Relaxed structures: BiAlCl6

In BiAlCl6, every Al atom was replaced by Sc, Ga or In. Each began in the structure of BiAlCl6, and the atoms and the lattice relaxed within its symmetry.

BiAlCl6 (R-3), relaxed in HSE06 (VASP):
{"group": "R-3", "cell": {"a": 6.331, "c": 17.238}, "sites": [["Al", "3b", 0, 0, 0.5], ["Bi", "3a", 0, 0, 0], ["Cl", "18f", 0.0095, 0.7019, 0.423]]}

BiAlCl6 (R-3), relaxed in BEEF-vdW (VASP):
{"group": "R-3", "cell": {"a": 6.408, "c": 17.467}, "sites": [["Al", "3b", 0, 0, 0.5], ["Bi", "3a", 0, 0, 0], ["Cl", "18f", 0.0118, 0.3088, 0.4232]]}

BiAlCl6 (R-3), relaxed in vdW-DF-cx (SIESTA):
{"group": "R-3", "cell": {"a": 6.223, "c": 17.131}, "sites": [["Al", "3b", 0, 0, 0.5], ["Bi", "3a", 0, 0, 0], ["Cl", "18f", 0.0036, 0.6315, 0.0896]]}

BiScCl6 (R-3), relaxed in PBEsol (GPAW):
{"group": "R-3", "cell": {"a": 6.386, "c": 17.606}, "sites": [["Bi", "3a", 0, 0, 0], ["Cl", "18f", 0.0069, 0.3542, 0.0869], ["Sc", "3b", 0, 0, 0.5]]}

BiScCl6 (R-3), relaxed in r2SCAN (VASP):
{"group": "R-3", "cell": {"a": 6.44, "c": 17.823}, "sites": [["Bi", "3a", 0, 0, 0], ["Cl", "18f", 0.0086, 0.353, 0.0868], ["Sc", "3b", 0, 0, 0.5]]}

BiGaCl6 (R-3), relaxed in PBEsol (GPAW):
{"group": "R-3", "cell": {"a": 6.273, "c": 17.263}, "sites": [["Bi", "3a", 0, 0, 0], ["Cl", "18f", 0.0107, 0.3648, 0.0886], ["Ga", "3b", 0, 0, 0.5]]}

BiGaCl6 (R-3), relaxed in r2SCAN (VASP):
{"group": "R-3", "cell": {"a": 6.313, "c": 17.393}, "sites": [["Bi", "3a", 0, 0, 0], ["Cl", "18f", 0.0151, 0.6496, 0.0889], ["Ga", "3b", 0, 0, 0.5]]}

BiInCl6 (R-3), relaxed in PBEsol (GPAW):
{"group": "R-3", "cell": {"a": 6.411, "c": 17.734}, "sites": [["Bi", "3a", 0, 0, 0], ["Cl", "18f", 0, 0.6492, 0.0862], ["In", "3b", 0, 0, 0.5]]}

BiInCl6 (R-3), relaxed in r2SCAN (VASP):
{"group": "R-3", "cell": {"a": 6.463, "c": 17.913}, "sites": [["Bi", "3a", 0, 0, 0], ["Cl", "18f", 0.0036, 0.3506, 0.0862], ["In", "3b", 0, 0, 0.5]]}

BiInCl6 (R-3), relaxed in BEEF-vdW (VASP):
{"group": "R-3", "cell": {"a": 6.616, "c": 18.187}, "sites": [["Bi", "3a", 0, 0, 0], ["Cl", "18f", 0.0081, 0.6831, 0.4195], ["In", "3b", 0, 0, 0.5]]}

BiInCl6 (R-3), relaxed in vdW-DF-cx (SIESTA):
{"group": "R-3", "cell": {"a": 6.425, "c": 17.714}, "sites": [["Bi", "3a", 0, 0, 0], ["Cl", "18f", 0.0123, 0.6479, 0.9139], ["In", "3b", 0, 0, 0.5]]}

BiGaCl6 (R-3), held on the lattice of BiAlCl6, relaxed in HSE06 (VASP):
{"group": "R-3", "cell": {"a": 6.335, "c": 17.235}, "sites": [["Bi", "3a", 0, 0, 0], ["Cl", "18f", 0.0138, 0.3153, 0.422], ["Ga", "3b", 0, 0, 0.5]]}

BiGaCl6 (R-3), held on the lattice of BiAlCl6, relaxed in PBEsol (GPAW):
{"group": "R-3", "cell": {"a": 6.235, "c": 17.108}, "sites": [["Bi", "3a", 0, 0, 0], ["Cl", "18f", 0.007, 0.6414, 0.0885], ["Ga", "3b", 0, 0, 0.5]]}

BiGaCl6 (R-3), held on the lattice of BiAlCl6, relaxed in r2SCAN (VASP):
{"group": "R-3", "cell": {"a": 6.274, "c": 17.238}, "sites": [["Bi", "3a", 0, 0, 0], ["Cl", "18f", 0.0114, 0.3663, 0.0888], ["Ga", "3b", 0, 0, 0.5]]}
